Relaxed structures: CdAs2

One point defect at a time was put into CdAs2: As vacancy (site 1 of 2); As vacancy (site 2 of 2); Cd vacancy. The perfect cell has 24 atoms. Its lattice was held, and the atoms relaxed.

CdAs2 (Pna21), relaxed in r2SCAN+rVV10:
{"group": "Pna2_1", "cell": {"a": 10.322, "b": 5.672, "c": 5.545}, "sites": [["As", "4a", 0.0063, 0.743, 0.1551], ["As", "4a", 0.1291, 0.4338, 0.3416], ["Cd", "4a", 0.1515, 0.109, 0.0006]]}

A neutral As vacancy (site 1 of 2) in CdAs2 (Pna21), 24-atom cell, relaxed in r2SCAN:
23
Lattice="0 5.7029 5.578 0 -5.7029 5.578 10.3637 0 0" pbc="T T T"
As 3.838 0.392 0.881
As 10.359 -1.43 1.894
As 5.195 -1.306 1.919
Cd 8.688 0.555 2.544
Cd 3.418 2.264 2.838
As 1.313 -2.445 3.691
As 6.51 -0.306 3.755
As 1.014 2.88 3.821
As 5.258 -4.316 4.725
As 0.059 -4.248 4.669
As 5.217 1.482 4.71
Cd 1.645 4.958 5.402
Cd 6.694 -2.217 5.631
Cd 6.898 3.463 5.624
Cd 1.732 -0.903 5.799
As 9.279 2.498 6.258
As 9.042 -3.175 6.411
As 3.85 0.479 6.488
As 5.044 -1.341 7.544
As 10.301 -1.52 7.648
Cd 8.752 0.783 8.236
Cd 3.664 2.355 8.402
As 6.534 -0.36 9.241

A neutral As vacancy (site 1 of 2) in CdAs2 (Pna21), 24-atom cell, relaxed in PBEsol:
23
Lattice="0 5.6618 5.5382 0 -5.6618 5.5382 10.2985 0 0" pbc="T T T"
As 3.807 0.408 0.878
As 0.014 -1.392 1.877
As 5.173 -1.31 1.888
Cd 8.614 0.538 2.521
Cd 3.366 2.247 2.837
As 1.322 -2.419 3.677
As 6.471 -0.317 3.742
As 0.965 2.844 3.854
As 0.046 -4.237 4.606
As 5.231 -4.27 4.68
As 5.18 1.493 4.674
Cd 1.64 4.952 5.364
Cd 6.645 -2.205 5.601
Cd 6.881 3.437 5.573
Cd 1.734 -0.927 5.797
As 9.271 2.488 6.157
As 8.97 -3.168 6.361
As 3.817 0.486 6.455
As 5.001 -1.354 7.497
As 10.219 -1.512 7.612
Cd 8.697 0.785 8.129
Cd 3.643 2.349 8.341
As 6.517 -0.365 9.169

A neutral As vacancy (site 1 of 2) in CdAs2 (Pna21), 24-atom cell, relaxed in r2SCAN+rVV10:
23
Lattice="0 5.6721 5.5447 0 -5.6721 5.5447 10.3225 0 0" pbc="T T T"
As 3.825 0.377 0.871
As 10.318 -1.413 1.884
As 5.202 -1.302 1.913
Cd 8.682 0.578 2.571
Cd 3.386 2.235 2.814
As 1.313 -2.43 3.67
As 6.499 -0.289 3.748
As 0.982 2.819 3.81
As 0.061 -4.241 4.633
As 5.24 -4.285 4.698
As 5.193 1.496 4.682
Cd 1.647 4.91 5.363
Cd 6.663 -2.197 5.606
Cd 6.894 3.449 5.581
Cd 1.706 -0.879 5.762
As 9.266 2.476 6.195
As 8.998 -3.165 6.365
As 3.818 0.493 6.448
As 4.997 -1.337 7.5
As 10.249 -1.519 7.61
Cd 8.711 0.777 8.171
Cd 3.653 2.356 8.355
As 6.506 -0.358 9.174

A neutral As vacancy (site 2 of 2) in CdAs2 (Pna21), 24-atom cell, relaxed in r2SCAN:
23
Lattice="0 5.7029 5.578 0 -5.7029 5.578 10.3637 0 0" pbc="T T T"
As 3.873 0.328 0.824
As 5.152 -1.382 1.93
As 10.174 -1.564 2.002
Cd 3.792 2.235 2.702
Cd 8.862 0.64 2.94
As 1.302 -2.477 3.707
As 6.49 -0.309 3.701
As 0.293 1.805 4.542
As 10.311 -4.244 4.625
As 5.262 -4.315 4.663
As 5.186 1.404 4.787
Cd 6.758 -2.216 5.554
Cd 1.249 -0.537 5.611
Cd 6.809 3.5 5.565
Cd 1.391 5.364 5.9
As 9.092 2.364 6.324
As 3.71 0.365 6.444
As 9.005 -3.27 6.473
As 5.09 -1.316 7.466
As 0.138 -1.835 7.719
Cd 8.956 0.341 8.143
Cd 3.578 2.235 8.336
As 6.543 -0.356 9.198

A neutral As vacancy (site 2 of 2) in CdAs2 (Pna21), 24-atom cell, relaxed in PBEsol:
23
Lattice="0 5.6618 5.5382 0 -5.6618 5.5382 10.2985 0 0" pbc="T T T"
As 3.846 0.334 0.813
As 5.131 -1.383 1.911
As 10.099 -1.553 1.988
Cd 3.73 2.227 2.675
Cd 8.801 0.619 2.922
As 1.301 -2.443 3.7
As 6.456 -0.308 3.691
As 0.313 1.821 4.46
As 5.246 -4.264 4.622
As 10.245 -4.234 4.582
As 5.139 1.424 4.743
Cd 6.717 -2.192 5.532
Cd 6.771 3.474 5.517
Cd 1.225 -0.522 5.591
Cd 1.386 5.32 5.864
As 9.031 2.323 6.261
As 8.936 -3.268 6.436
As 3.66 0.395 6.406
As 5.042 -1.306 7.404
As 0.166 -1.872 7.708
Cd 8.923 0.313 8.067
Cd 3.558 2.24 8.291
As 6.522 -0.362 9.123

A neutral As vacancy (site 2 of 2) in CdAs2 (Pna21), 24-atom cell, relaxed in r2SCAN+rVV10:
23
Lattice="0 5.6721 5.5447 0 -5.6721 5.5447 10.3225 0 0" pbc="T T T"
As 3.855 0.335 0.815
As 5.145 -1.364 1.925
As 10.124 -1.562 1.986
Cd 3.613 2.257 2.691
Cd 8.83 0.637 2.922
As 1.299 -2.472 3.684
As 6.458 -0.271 3.691
As 0.331 1.798 4.499
As 5.265 -4.277 4.642
As 10.278 -4.242 4.602
As 5.111 1.435 4.733
Cd 6.745 -2.177 5.537
Cd 6.779 3.469 5.523
Cd 1.269 -0.545 5.579
Cd 1.403 5.276 5.83
As 9.061 2.331 6.27
As 8.987 -3.246 6.443
As 3.69 0.378 6.417
As 5.044 -1.324 7.428
As 0.2 -1.855 7.704
Cd 8.937 0.319 8.091
Cd 3.578 2.24 8.3
As 6.522 -0.362 9.133

A neutral Cd vacancy in CdAs2 (Pna21), 24-atom cell, relaxed in r2SCAN:
23
Lattice="0 5.7029 5.578 0 -5.7029 5.578 10.3637 0 0" pbc="T T T"
As 3.857 0.415 0.92
As 10.338 -1.52 1.886
As 5.066 -1.37 1.988
Cd 8.867 0.625 2.837
Cd 3.63 2.306 2.836
As 1.321 -2.341 3.731
As 6.507 -0.339 3.698
As 1.27 3.278 3.67
As 0.068 -4.172 4.645
As 5.229 -4.31 4.692
As 5.154 1.333 4.818
As 0.188 1.403 4.782
Cd 6.772 -2.235 5.576
Cd 6.677 3.461 5.623
Cd 1.585 5.158 5.551
As 3.675 0.171 6.396
As 9.032 2.434 6.382
As 9.092 -3.195 6.492
As 0.129 -1.427 7.35
As 5.14 -1.368 7.514
Cd 8.811 0.58 8.301
Cd 3.495 2.102 8.284
As 6.532 -0.373 9.287

A neutral Cd vacancy in CdAs2 (Pna21), 24-atom cell, relaxed in PBEsol:
23
Lattice="0 5.6618 5.5382 0 -5.6618 5.5382 10.2985 0 0" pbc="T T T"
As 3.828 0.425 0.927
As 10.272 -1.508 1.912
As 5.039 -1.372 1.989
Cd 3.59 2.302 2.821
Cd 8.812 0.615 2.85
As 1.261 3.314 3.594
As 6.473 -0.328 3.7
As 1.29 -2.343 3.796
As 0.019 -4.225 4.606
As 5.207 -4.263 4.663
As 0.225 1.428 4.72
As 5.099 1.355 4.797
Cd 6.734 -2.214 5.549
Cd 1.58 5.103 5.534
Cd 6.643 3.45 5.594
As 8.978 2.416 6.334
As 9.02 -3.219 6.444
As 3.606 0.213 6.377
As 0.197 -1.411 7.121
As 5.09 -1.355 7.454
Cd 8.792 0.48 8.157
Cd 3.458 2.122 8.274
As 6.512 -0.375 9.213

A neutral Cd vacancy in CdAs2 (Pna21), 24-atom cell, relaxed in r2SCAN+rVV10:
23
Lattice="0 5.6721 5.5447 0 -5.6721 5.5447 10.3225 0 0" pbc="T T T"
As 3.84 0.415 0.912
As 10.296 -1.497 1.884
As 5.043 -1.372 1.979
Cd 8.827 0.632 2.827
Cd 3.61 2.284 2.824
As 1.274 3.258 3.647
As 1.326 -2.312 3.727
As 6.482 -0.329 3.675
As 0.073 -4.153 4.623
As 5.206 -4.277 4.653
As 5.124 1.329 4.804
As 0.202 1.38 4.762
Cd 6.754 -2.221 5.535
Cd 1.585 5.127 5.517
Cd 6.657 3.445 5.593
As 3.626 0.148 6.346
As 8.999 2.424 6.346
As 9.055 -3.17 6.454
As 0.145 -1.403 7.292
As 5.114 -1.375 7.464
Cd 3.461 2.078 8.224
Cd 8.782 0.57 8.25
As 6.507 -0.372 9.223
